Relaxed structures: HfZnGa2

In HfZnGa2, a fraction x of the Zn atoms was replaced by Cd. Every composition used one cell of 12 atoms with 3 of these sites, and the atoms and the lattice relaxed.

HfZnGa2 (C2/m), relaxed in r2SCAN (our DFT code):
{"group": "C2/m", "cell": {"a": 5.71, "b": 5.702, "c": 3.968, "beta": 90.32}, "sites": [["Ga", "4f", 0.25, 0.25, 0.5], ["Hf", "2a", 0, 0, 0], ["Zn", "2b", 0, 0.5, 0]]}

HfZnGa2 (C2/m), relaxed in PBEsol (our DFT code):
{"group": "C2/m", "cell": {"a": 5.682, "b": 5.677, "c": 3.945, "beta": 90.35}, "sites": [["Ga", "4f", 0.25, 0.25, 0.5], ["Hf", "2a", 0, 0, 0], ["Zn", "2b", 0, 0.5, 0]]}

HfZnGa2 (C2/m), relaxed in N12 (VASP):
{"group": "C2/m", "cell": {"a": 5.685, "b": 5.682, "c": 3.943, "beta": 90.32}, "sites": [["Ga", "4f", 0.25, 0.25, 0.5], ["Hf", "2a", 0, 0, 0], ["Zn", "2b", 0, 0.5, 0]]}

HfZnGa2 (C2/m), relaxed in r2SCAN+D3(BJ)-ATM (our DFT code):
{"group": "C2/m", "cell": {"a": 5.687, "b": 5.679, "c": 3.956, "beta": 90.34}, "sites": [["Ga", "4f", 0.25, 0.25, 0.5], ["Hf", "2a", 0, 0, 0], ["Zn", "2b", 0, 0.5, 0]]}

HfZnGa2 (C2/m), relaxed in HSE06 (our DFT code):
{"group": "C2/m", "cell": {"a": 5.745, "b": 5.736, "c": 3.992, "beta": 90.32}, "sites": [["Ga", "4f", 0.25, 0.25, 0.5], ["Hf", "2a", 0, 0, 0], ["Zn", "2b", 0, 0.5, 0]]}

Hf3Zn2CdGa6 (C2/m), relaxed in PBEsol (our DFT code):
{"group": "C2/m", "cell": {"a": 9.783, "b": 5.786, "c": 7.0, "beta": 91.77}, "sites": [["Cd", "2c", 0, 0, 0.5], ["Ga", "4f", 0.25, 0.25, 0.5], ["Ga", "8j", 0.0818, 0.2552, 0.8382], ["Hf", "2d", 0, 0.5, 0.5], ["Hf", "4i", 0.1695, 0, 0.1603], ["Zn", "4i", 0.1687, 0.5, 0.1711]]}

Hf3Zn2CdGa6 (C2/m), relaxed in N12 (VASP):
{"group": "C2/m", "cell": {"a": 9.782, "b": 5.793, "c": 7.003, "beta": 91.85}, "sites": [["Cd", "2c", 0, 0, 0.5], ["Ga", "4f", 0.25, 0.25, 0.5], ["Ga", "8j", 0.082, 0.2554, 0.8387], ["Hf", "2d", 0, 0.5, 0.5], ["Hf", "4i", 0.1695, 0, 0.1601], ["Zn", "4i", 0.1688, 0.5, 0.1715]]}

Hf3Zn2CdGa6 (C2/m), relaxed in r2SCAN+D3(BJ)-ATM (our DFT code):
{"group": "C2/m", "cell": {"a": 9.808, "b": 5.793, "c": 7.01, "beta": 91.74}, "sites": [["Cd", "2c", 0, 0, 0.5], ["Ga", "4f", 0.25, 0.25, 0.5], ["Ga", "8j", 0.0818, 0.2553, 0.8384], ["Hf", "2d", 0, 0.5, 0.5], ["Hf", "4i", 0.1696, 0, 0.1602], ["Zn", "4i", 0.1686, 0.5, 0.1709]]}

Hf3Zn2CdGa6 (C2/m), relaxed in HSE06 (our DFT code):
{"group": "C2/m", "cell": {"a": 9.899, "b": 5.846, "c": 7.077, "beta": 91.69}, "sites": [["Cd", "2c", 0, 0, 0.5], ["Ga", "4f", 0.25, 0.25, 0.5], ["Ga", "8j", 0.0821, 0.2549, 0.838], ["Hf", "2d", 0, 0.5, 0.5], ["Hf", "4i", 0.1693, 0, 0.1606], ["Zn", "4i", 0.1686, 0.5, 0.1707]]}

Hf3ZnCd2Ga6 (C2/m), relaxed in PBEsol (our DFT code):
{"group": "C2/m", "cell": {"a": 9.862, "b": 5.874, "c": 7.07, "beta": 92.54}, "sites": [["Cd", "4i", 0.1633, 0, 0.6601], ["Ga", "4e", 0.25, 0.25, 0], ["Ga", "8j", 0.0851, 0.2564, 0.3268], ["Hf", "2a", 0, 0, 0], ["Hf", "4i", 0.1638, 0.5, 0.6737], ["Zn", "2b", 0, 0.5, 0]]}

Hf3ZnCd2Ga6 (C2/m), relaxed in HSE06 (our DFT code):
{"group": "C2/m", "cell": {"a": 9.981, "b": 5.93, "c": 7.148, "beta": 92.35}, "sites": [["Cd", "4i", 0.1638, 0, 0.6607], ["Ga", "4e", 0.25, 0.25, 0], ["Ga", "8j", 0.0847, 0.2559, 0.3274], ["Hf", "2a", 0, 0, 0], ["Hf", "4i", 0.1641, 0.5, 0.6736], ["Zn", "2b", 0, 0.5, 0]]}

HfCdGa2 (C2/m), relaxed in r2SCAN+D3(BJ)-ATM (our DFT code):
{"group": "C2/m", "cell": {"a": 5.968, "b": 5.963, "c": 3.981, "beta": 90.18}, "sites": [["Cd", "2b", 0, 0.5, 0], ["Ga", "4f", 0.25, 0.25, 0.5], ["Hf", "2a", 0, 0, 0]]}

HfCdGa2 (C2/m), relaxed in HSE06 (our DFT code):
{"group": "C2/m", "cell": {"a": 6.01, "b": 6.003, "c": 4.024, "beta": 90.16}, "sites": [["Cd", "2b", 0, 0.5, 0], ["Ga", "4f", 0.25, 0.25, 0.5], ["Hf", "2a", 0, 0, 0]]}
